Relaxed structures: Nb2AlC

Shear strain was applied to Nb2AlC between [1-100] and [11-20]. The strain is the decrease of the right angle between them, in hundredths of a radian. Only the atoms relaxed in the strained cells.

Nb2AlC (P63/mmc), relaxed in r2SCAN (VASP):
{"group": "P6_3/mmc", "cell": {"a": 3.102, "c": 13.937}, "sites": [["Al", "2c", "1/3", "2/3", 0.25], ["C", "2a", 0, 0, 0], ["Nb", "4f", "1/3", "2/3", 0.5897]]}

Nb2AlC (P63/mmc), relaxed in optPBE-vdW (VASP):
{"group": "P6_3/mmc", "cell": {"a": 3.128, "c": 13.94}, "sites": [["Al", "2c", "1/3", "2/3", 0.25], ["C", "2a", 0, 0, 0], ["Nb", "4f", "1/3", "2/3", 0.5896]]}

Nb2AlC (P63/mmc), +1.2% shear strain between [1-100] and [11-20], relaxed in r2SCAN (VASP):
{"group": "P2_1/m", "cell": {"a": 3.086, "b": 13.939, "c": 3.102, "beta": 119.48}, "sites": [["Al", "2e", 0.3333, 0.75, 0.6714], ["C", "2a", 0, 0, 0], ["Nb", "4f", 0.3333, 0.0897, 0.6657]]}

Nb2AlC (P63/mmc), +1.2% shear strain between [1-100] and [11-20], relaxed in PBEsol (Quantum ESPRESSO):
{"group": "P2_1/m", "cell": {"a": 3.073, "b": 13.835, "c": 3.089, "beta": 119.48}, "sites": [["Al", "2e", 0.3332, 0.75, 0.6714], ["C", "2a", 0, 0, 0], ["Nb", "4f", 0.3334, 0.0891, 0.6656]]}

Nb2AlC (P63/mmc), +1.2% shear strain between [1-100] and [11-20], relaxed in optPBE-vdW (VASP):
{"group": "P2_1/m", "cell": {"a": 3.111, "b": 13.94, "c": 3.128, "beta": 119.48}, "sites": [["Al", "2e", 0.3332, 0.75, 0.6711], ["C", "2a", 0, 0, 0], ["Nb", "4f", 0.3334, 0.0896, 0.6657]]}

Nb2AlC (P63/mmc), +2.4% shear strain between [1-100] and [11-20], relaxed in r2SCAN (VASP):
{"group": "P2_1/m", "cell": {"a": 3.07, "b": 13.939, "c": 3.102, "beta": 118.97}, "sites": [["Al", "2e", 0.333, 0.75, 0.6761], ["C", "2a", 0, 0, 0], ["Nb", "4f", 0.3334, 0.0897, 0.6646]]}

Nb2AlC (P63/mmc), +2.4% shear strain between [1-100] and [11-20], relaxed in PBEsol (Quantum ESPRESSO):
{"group": "P2_1/m", "cell": {"a": 3.057, "b": 13.835, "c": 3.089, "beta": 118.97}, "sites": [["Al", "2e", 0.333, 0.75, 0.6762], ["C", "2a", 0, 0, 0], ["Nb", "4f", 0.3335, 0.0891, 0.6645]]}

Nb2AlC (P63/mmc), +2.4% shear strain between [1-100] and [11-20], relaxed in optPBE-vdW (VASP):
{"group": "P2_1/m", "cell": {"a": 3.095, "b": 13.94, "c": 3.128, "beta": 118.97}, "sites": [["Al", "2e", 0.333, 0.75, 0.6755], ["C", "2a", 0, 0, 0], ["Nb", "4f", 0.3334, 0.0896, 0.6646]]}

Nb2AlC (P63/mmc), +3.6% shear strain between [1-100] and [11-20], relaxed in r2SCAN (VASP):
{"group": "P2_1/m", "cell": {"a": 3.054, "b": 13.939, "c": 3.103, "beta": 118.44}, "sites": [["Al", "2e", 0.3325, 0.75, 0.6807], ["C", "2a", 0, 0, 0], ["Nb", "4f", 0.3335, 0.0898, 0.6634]]}

Nb2AlC (P63/mmc), +3.6% shear strain between [1-100] and [11-20], relaxed in PBEsol (Quantum ESPRESSO):
{"group": "P2_1/m", "cell": {"a": 3.041, "b": 13.835, "c": 3.09, "beta": 118.44}, "sites": [["Al", "2e", 0.3325, 0.75, 0.6808], ["C", "2a", 0, 0, 0], ["Nb", "4f", 0.3336, 0.0891, 0.6633]]}

Nb2AlC (P63/mmc), +3.6% shear strain between [1-100] and [11-20], relaxed in optPBE-vdW (VASP):
{"group": "P2_1/m", "cell": {"a": 3.079, "b": 13.94, "c": 3.128, "beta": 118.44}, "sites": [["Al", "2e", 0.3326, 0.75, 0.6798], ["C", "2a", 0, 0, 0], ["Nb", "4f", 0.3336, 0.0896, 0.6635]]}
